Na3LiH4 (Pm-3m)

Na3LiH4 was built from NaH (Fm-3m) by replacing 25% of the Na by Li in an ordered pattern.

Method
Structure relaxed by r2SCAN in our DFT code. Also run on that structure: G0W0@PBEsol (VASP) and the hybrid HSE06 (VASP). Relaxed separately: r2SCAN+D3(BJ)-ATM (our DFT code).

Computing times, on virtual CPUs of a shared Intel Xeon (Granite Rapids) server
Method | k-points | One run
r2SCAN (our DFT code) | 6×6×6 | 17 s on 1 CPU
r2SCAN (GPAW) | 6×6×6 | not given
r2SCAN+D3(BJ)-ATM (our DFT code) | 6×6×6 | 6 s on 1 CPU
HSE06 (VASP) | 3×3×3 | not given
G0W0@PBEsol (VASP) | 3×3×3 | not given
One run is the wall time to compute the 8-atom cell from scratch, at fixed geometry with those k-points, plus any analysis of its bands, orbitals and charges, which differs between methods.

A machine-learned potential finds that this structure, once disturbed, distorts and gains at least 6 meV per atom. The G0W0@PBEsol k-mesh misses a band edge, which was reached by a step of 0.65 eV along the r2SCAN bands. The HSE06 k-mesh misses a band edge, which was reached by a step of 0.65 eV along the r2SCAN bands.

Properties
Property | r2SCAN | G0W0@PBEsol | r2SCAN+D3(BJ)-ATM | HSE06
Band gap (eV) | 4.11 | 5.57 | 4.15 | 4.58
Formation energy (eV/atom) | −0.292 | n/a | −0.320 | n/a
Volume per atom (Å³) | 12.55 | n/a | 12.22 | n/a
Bulk modulus (GPa) | 26 | n/a | 28 | n/a
Harmonic-mean electron mass (m_e) | 0.621 | n/a | 0.626 | n/a
Harmonic-mean hole mass (m_e) | 1.07 | n/a | 1.06 | n/a

In r2SCAN the gap is indirect; the valence edge is mainly H s; the conduction edge is mainly Li s.

Stability
At 0 K, r2SCAN finds it unstable, with imaginary vibration at the zone centre (down to 209i cm⁻¹).

Structure
The crystal is cubic (Pm-3m). Its primitive cell in POSCAR format:
Na3LiH4
1.0
4.6474 0 0
0 -4.6474 0
0 0 -4.6474
H Li Na
4 1 3
Direct
0.5 0.5 0.5
0.5 0 0
0 0.5 0
0 0 0.5
0 0 0
0 0.5 0.5
0.5 0 0.5
0.5 0.5 0

Na has 6 H at 2.32 Å; Li has 6 H at 2.32 Å.